Relaxed structures: Co7Ni5

One point defect at a time was put into Co7Ni5: Co vacancy (site 2 of 5); Co vacancy (site 5 of 5). The perfect cell has 36 atoms. Its lattice was held, and the atoms relaxed.

Co7Ni5 (Pmm2), spin-polarized, relaxed in r2SCAN:
{"group": "Pmm2", "cell": {"a": 2.46, "b": 7.41, "c": 6.989}, "sites": [["Co", "1a", 0, 0, 0.0001], ["Co", "1a", 0, 0, 0.4973], ["Co", "1d", 0.5, 0.5, 0.7443], ["Co", "2g", 0, 0.333, 0.4956], ["Co", "2h", 0.5, 0.1659, 0.2461], ["Ni", "1d", 0.5, 0.5, 0.2455], ["Ni", "2g", 0, 0.3332, 0.9958], ["Ni", "2h", 0.5, 0.1663, 0.7469]]}

A neutral Co vacancy (site 2 of 5) in Co7Ni5 (Pmm2), 36-atom cell, spin-polarized, relaxed in r2SCAN:
{"group": "Pmm2", "cell": {"a": 7.379, "b": 7.41, "c": 6.989}, "sites": [["Co", "1a", 0, 0, 0.9971], ["Co", "1d", 0.5, 0.5, 0.7431], ["Co", "2e", 0.3317, 0, 0.9992], ["Co", "2e", 0.3324, 0, 0.4978], ["Co", "2f", 0.1667, 0.5, 0.7436], ["Co", "2g", 0, 0.3333, 0.4972], ["Co", "2h", 0.5, 0.1671, 0.2455], ["Co", "4i", 0.1654, 0.1636, 0.25], ["Co", "4i", 0.3332, 0.3322, 0.4964], ["Ni", "1d", 0.5, 0.5, 0.2445], ["Ni", "2f", 0.1665, 0.5, 0.2457], ["Ni", "2g", 0, 0.3321, 0.9952], ["Ni", "2h", 0.5, 0.1661, 0.7475], ["Ni", "4i", 0.1645, 0.1648, 0.7438], ["Ni", "4i", 0.3325, 0.3324, 0.9959]]}

A neutral Co vacancy (site 2 of 5) in Co7Ni5 (Pmm2), 36-atom cell, spin-polarized, relaxed in PBEsol:
{"group": "Pmm2", "cell": {"a": 7.33, "b": 7.36, "c": 6.934}, "sites": [["Co", "1a", 0, 0, 0.9976], ["Co", "1d", 0.5, 0.5, 0.7449], ["Co", "2e", 0.3318, 0, 0.9993], ["Co", "2e", 0.3335, 0, 0.4961], ["Co", "2f", 0.1666, 0.5, 0.745], ["Co", "2g", 0, 0.335, 0.4956], ["Co", "2h", 0.5, 0.1651, 0.2462], ["Co", "4i", 0.165, 0.1631, 0.2505], ["Co", "4i", 0.3325, 0.3332, 0.4961], ["Ni", "1d", 0.5, 0.5, 0.2458], ["Ni", "2f", 0.1667, 0.5, 0.2465], ["Ni", "2g", 0, 0.3316, 0.9959], ["Ni", "2h", 0.5, 0.1667, 0.7461], ["Ni", "4i", 0.1645, 0.1653, 0.7424], ["Ni", "4i", 0.332, 0.3312, 0.9965]]}

A neutral Co vacancy (site 5 of 5) in Co7Ni5 (Pmm2), 36-atom cell, spin-polarized, relaxed in r2SCAN:
35
Lattice="0 0 6.9887 7.3793 0 0 0 7.4097 0" pbc="T T T"
Co 0.001 0.027 0.021
Co 2.459 0.027 0.021
Co 3.676 1.232 1.724
Co 6.164 1.232 1.724
Ni 1.23 3.689 1.714
Ni 3.682 3.7 1.713
Ni 6.158 3.7 1.713
Co 1.23 6.197 1.733
Co 3.697 6.17 1.725
Co 6.142 6.17 1.725
Co 0.027 2.452 3.425
Co 2.433 2.452 3.425
Co 0.01 0.02 3.454
Co 2.45 0.02 3.454
Co 4.92 0.004 3.478
Co 4.92 2.473 3.467
Co 0.003 4.937 3.465
Co 2.457 4.937 3.465
Co 4.92 4.943 3.46
Ni 1.23 1.241 5.231
Ni 3.684 1.234 5.219
Ni 6.155 1.234 5.219
Co 1.23 3.698 5.206
Co 3.676 3.692 5.2
Co 6.163 3.692 5.2
Ni 1.23 6.191 5.223
Ni 3.681 6.186 5.214
Ni 6.159 6.186 5.214
Ni 0.008 2.453 6.985
Ni 2.452 2.453 6.985
Ni 4.92 2.465 6.957
Ni 0.005 4.943 6.962
Ni 2.455 4.943 6.962
Ni 4.92 4.942 6.953
Co 4.92 7.402 6.983

A neutral Co vacancy (site 5 of 5) in Co7Ni5 (Pmm2), 36-atom cell, spin-polarized, relaxed in PBEsol:
35
Lattice="0 0 6.9345 7.3301 0 0 0 7.3604 0" pbc="T T T"
Co 0.017 0.02 0.02
Co 2.427 0.02 0.02
Ni 0.011 2.431 0
Ni 2.432 2.431 0
Co 3.664 1.215 1.713
Co 6.11 1.215 1.713
Ni 1.222 3.677 1.712
Ni 3.659 3.675 1.712
Ni 6.114 3.675 1.712
Co 3.666 6.148 1.711
Co 6.108 6.148 1.711
Co 1.222 6.154 1.712
Co 0.015 0.016 3.416
Co 2.428 0.016 3.416
Co 0.014 2.442 3.409
Co 2.429 2.442 3.409
Co 4.887 2.465 3.444
Co 0.001 4.901 3.442
Co 2.443 4.901 3.442
Co 4.887 4.904 3.436
Co 4.887 7.36 3.44
Ni 1.222 1.234 5.175
Ni 3.66 1.228 5.171
Ni 6.113 1.228 5.171
Co 1.222 3.674 5.166
Co 3.651 3.666 5.162
Co 6.122 3.666 5.162
Ni 1.222 6.14 5.169
Ni 3.653 6.146 5.17
Ni 6.121 6.146 5.17
Ni 4.887 2.445 6.907
Ni 0.003 4.91 6.907
Ni 2.44 4.91 6.907
Ni 4.887 4.908 6.902
Co 4.887 7.354 6.93
